Relaxed structures: SbP3

In SbP3, every P atom was replaced by N or Bi. Each began in the structure of SbP3, and the atoms and the lattice relaxed within its symmetry.

SbP3 (R3), relaxed in r2SCAN (VASP):
{"group": "R3", "cell": {"a": 8.446, "c": 4.475}, "sites": [["P", "9b", 0.1241, 0.7614, 0.4081], ["Sb", "3a", 0, 0, 0.0283]]}

SbP3 (R3), relaxed in LDA (GPAW):
{"group": "R3", "cell": {"a": 8.271, "c": 4.249}, "sites": [["P", "9b", 0.131, 0.7714, 0.4006], ["Sb", "3a", 0, 0, 0.0508]]}

SbP3 (R3), relaxed in OFR2 (VASP):
{"group": "R3", "cell": {"a": 8.39, "c": 4.38}, "sites": [["P", "9b", 0.1278, 0.7665, 0.4045], ["Sb", "3a", 0, 0, 0.0392]]}

SbP3 (R3), relaxed in LAK (VASP):
{"group": "R3", "cell": {"a": 8.586, "c": 4.652}, "sites": [["P", "9b", 0.1184, 0.7542, 0.4141], ["Sb", "3a", 0, 0, 0.0103]]}

SbN3 (R3), unstable to distortion according to a learned potential, relaxed in PBEsol (VASP):
{"group": "R3", "cell": {"a": 7.336, "c": 3.26}, "sites": [["N", "9b", 0.0816, 0.7155, 0.4133], ["Sb", "3a", 0, 0, 0.0127]]}

SbN3 (R3), unstable to distortion according to a learned potential, relaxed in LDA (GPAW):
{"group": "R3", "cell": {"a": 7.241, "c": 3.241}, "sites": [["N", "9b", 0.0813, 0.7127, 0.4144], ["Sb", "3a", 0, 0, 0.0093]]}

SbBi3 (Im-3m), unstable to distortion according to a learned potential, relaxed in PBEsol (VASP):
{"group": "Im-3m", "cell": {"a": 6.366}, "sites": [["Bi", "6b", 0, 0, 0.5], ["Sb", "2a", 0, 0, 0]]}

SbBi3 (Im-3m), unstable to distortion according to a learned potential, relaxed in LDA (GPAW):
{"group": "Im-3m", "cell": {"a": 6.316}, "sites": [["Bi", "6b", 0, 0, 0.5], ["Sb", "2a", 0, 0, 0]]}

SbBi3 (Im-3m), unstable to distortion according to a learned potential, relaxed in OFR2 (VASP):
{"group": "Im-3m", "cell": {"a": 6.366}, "sites": [["Bi", "6b", 0, 0, 0.5], ["Sb", "2a", 0, 0, 0]]}

SbBi3 (Im-3m), unstable to distortion according to a learned potential, relaxed in LAK (VASP):
{"group": "Im-3m", "cell": {"a": 6.621}, "sites": [["Bi", "6b", 0, 0, 0.5], ["Sb", "2a", 0, 0, 0]]}
